Relaxed structures: Zr4TaS10

Sheets with different numbers of (001) layers were taken from layered Zr4TaS10, stacked as in the bulk. Indices refer to the conventional cell of the ordered crystal (C2/m). On the hexagonal axes of the simpler crystal in which Zr and Ta aren't told apart, (001) is of the type {0001}. Each sheet stands free in vacuum, and its atoms and in-plane lattice relaxed.

Zr4TaS10 (C2/m), relaxed in rVV10:
{"group": "C2/m", "cell": {"a": 31.55, "b": 3.633, "c": 5.85, "beta": 90.01}, "sites": [["S", "4i", 0.0304, 0.5, 0.7501], ["S", "4i", 0.063, 0, 0.2559], ["S", "4i", 0.1316, 0, 0.7471], ["S", "4i", 0.1651, 0.5, 0.2551], ["S", "4i", 0.2331, 0.5, 0.7475], ["Ta", "2a", 0, 0, 0], ["Zr", "4i", 0.0986, 0.5, 0.0009], ["Zr", "4i", 0.1994, 0, 0.0013]]}

A sheet of Zr4TaS10 (C2/m), 1 layer, relaxed in r2SCAN+D3(BJ):
15
Lattice="15.7712 0.0012 0 -0.4126 3.5828 0 0 0 16.0018" pbc="T T F"
S 1.967 0.226 6.539
S 8.304 0.956 6.541
S 4.926 2.382 6.537
S 11.256 3.112 6.521
S 14.632 1.685 6.559
Ta 0 0 8.001
Zr 6.205 0.715 7.998
Zr 12.498 1.439 7.983
Zr 2.86 2.145 8.018
Zr 9.153 2.869 8.004
S 0.727 1.899 9.443
S 4.102 0.472 9.481
S 10.433 1.202 9.465
S 7.054 2.628 9.46
S 13.392 3.358 9.463

A sheet of Zr4TaS10 (C2/m), 1 layer, relaxed in rVV10:
15
Lattice="15.8973 0.0001 0 -0.4162 3.6137 0 0 0 16.0018" pbc="T T F"
S 1.987 0.229 6.522
S 8.372 0.964 6.523
S 14.742 1.698 6.539
S 4.969 2.403 6.517
S 11.345 3.137 6.507
Ta 0 0 8.001
Zr 6.258 0.721 7.997
Zr 12.589 1.45 7.988
Zr 2.892 2.164 8.014
Zr 9.223 2.893 8.005
S 4.136 0.476 9.495
S 10.512 1.211 9.485
S 0.739 1.916 9.462
S 7.109 2.65 9.478
S 13.494 3.385 9.48

A sheet of Zr4TaS10 (C2/m), 2 layers, relaxed in r2SCAN+D3(BJ):
30
Lattice="15.7521 0.0012 0 -0.4121 3.5784 0 0 0 21.8528" pbc="T T F"
S 1.951 0.225 6.527
S 8.291 0.955 6.518
S 4.91 2.378 6.512
S 11.248 3.108 6.518
S 14.608 1.682 6.561
Zr 6.191 0.713 7.973
Zr 12.48 1.437 7.989
Zr 2.849 2.141 8
Zr 9.137 2.865 7.985
Ta 15.336 3.579 8.006
S 0.73 1.897 9.443
S 7.038 2.623 9.437
S 4.095 0.472 9.458
S 10.406 1.198 9.452
S 13.374 3.353 9.468
S 1.962 0.226 12.384
S 8.298 0.956 12.416
S 14.606 1.682 12.409
S 4.93 2.381 12.401
S 11.241 3.108 12.394
Ta 0 0 13.847
Zr 6.199 0.714 13.868
Zr 12.487 1.438 13.853
Zr 2.856 2.142 13.864
Zr 9.145 2.866 13.88
S 4.088 0.471 15.335
S 10.426 1.201 15.34
S 0.728 1.897 15.291
S 7.045 2.624 15.335
S 13.385 3.355 15.326

A sheet of Zr4TaS10 (C2/m), 2 layers, relaxed in rVV10:
30
Lattice="15.8871 0.0001 0 -0.4159 3.6114 0 0 0 21.8528" pbc="T T F"
S 1.972 0.227 6.509
S 8.363 0.963 6.5
S 14.727 1.696 6.541
S 4.956 2.4 6.493
S 11.342 3.136 6.501
Zr 6.247 0.719 7.973
Zr 12.578 1.449 7.988
Zr 2.881 2.161 7.995
Zr 9.211 2.89 7.984
Ta 15.466 3.611 8.006
S 4.131 0.476 9.475
S 10.492 1.208 9.471
S 0.742 1.915 9.464
S 7.097 2.647 9.457
S 13.482 3.382 9.485
S 1.985 0.229 12.368
S 8.37 0.964 12.396
S 14.725 1.696 12.389
S 4.976 2.403 12.382
S 11.336 3.135 12.378
Ta 0.001 0 13.847
Zr 6.257 0.721 13.869
Zr 12.586 1.45 13.857
Zr 2.889 2.162 13.865
Zr 9.22 2.892 13.88
S 0.74 1.915 15.312
S 13.495 3.384 15.343
S 4.125 0.475 15.352
S 10.511 1.211 15.36
S 7.104 2.648 15.353
